Gd2Rh9B4C2 (P6/mmm)

The starting structure is that of Tm2Rh9B6 (P6/mmm), with Tm replaced by Gd, and the B on one of its sites replaced by C.

Method
VASP relaxed the atoms and the lattice in PBE+U, with PBE PAW potentials (B, C, Rh_pv, Gd), a 520 eV cutoff, Gaussian smearing of 0.1 eV, U = 6 eV on Gd f and 6×6×3 k-points along the computed cell's own vectors. The spins are collinear and spin–orbit coupling is left out, so no moment has an orbital part. An atom's moment is the part within a sphere round it, so the atoms' moments needn't add up to the cell's. In a test, a search of spin orders like the one below ended with antiparallel spins for three in four known antiferromagnets, and with parallel ones for seven in eight ferromagnets.

Computing times, on virtual CPUs of a shared server
Method | k-points | Work | Runs | Total CPU time
PBE+U (VASP) | 6×6×3 | 1 cell of 17 atoms, relaxed | 3 | 2 h
A total includes any relaxation, mostly from another method's geometry, and further runs for band edges, spin states, other properties or references, whose cells and meshes can differ.

The PBE+U formation energy is against the pure elements, each relaxed by the same method, and has no fitted corrections. In a test on known compounds, such values lay typically 0.05 eV per atom from measured enthalpies, and over 0.18 in one case of ten. It doesn't show whether the crystal is stable against other compounds.

Results
Property | Method and value
Net spin moment of the 17-atom cell | PBE+U gives 14.02 μB
Formation energy | PBE+U gives −0.411 eV/atom
Volume | PBE+U gives 13.62 Å³ per atom

In PBE+U the state given has parallel spins, and no gap or one of under 0.1 eV. Its spins started with sizes of 7 μB on Gd. The crystal was first relaxed from a start with parallel spins, and one other pattern of signs was then tried at that geometry. The first state is the one given. The other had antiparallel spins that cancel, and lay 2 meV per atom of Gd above it. So small a difference leaves the true order open. The relaxation kept the symmetry of the atoms and their starting spins. Any distortions of under 0.02 Å were then averaged out.

Structure
The crystal is hexagonal (P6/mmm). Its 17-atom cell in fractional coordinates:
a, b, c = 5.604, 5.604, 8.516 Å; α, β, γ = 90°, 90°, 120°
B 0.3333 0.6667 0.6667
B 0.6667 0.3333 0.6667
B 0.6667 0.3333 0.3333
B 0.3333 0.6667 0.3333
C 0.3333 0.6667 0
C 0.6667 0.3333 0
Rh 0.5 0 0.8415
Rh 0 0.5 0.8415
Rh 0.5 0.5 0.8415
Rh 0.5 0 0.1585
Rh 0 0.5 0.1585
Rh 0.5 0.5 0.1585
Rh 0.5 0 0.5
Rh 0 0.5 0.5
Rh 0.5 0.5 0.5
Gd 0 0 0.7001
Gd 0 0 0.2999

Spin moments in μB, in the same order of atoms:
PBE+U: −0.01 −0.01 −0.01 −0.01 0.00 0.00 −0.03 −0.03 −0.03 −0.03 −0.03 −0.03 −0.04 −0.04 −0.04 6.90 6.90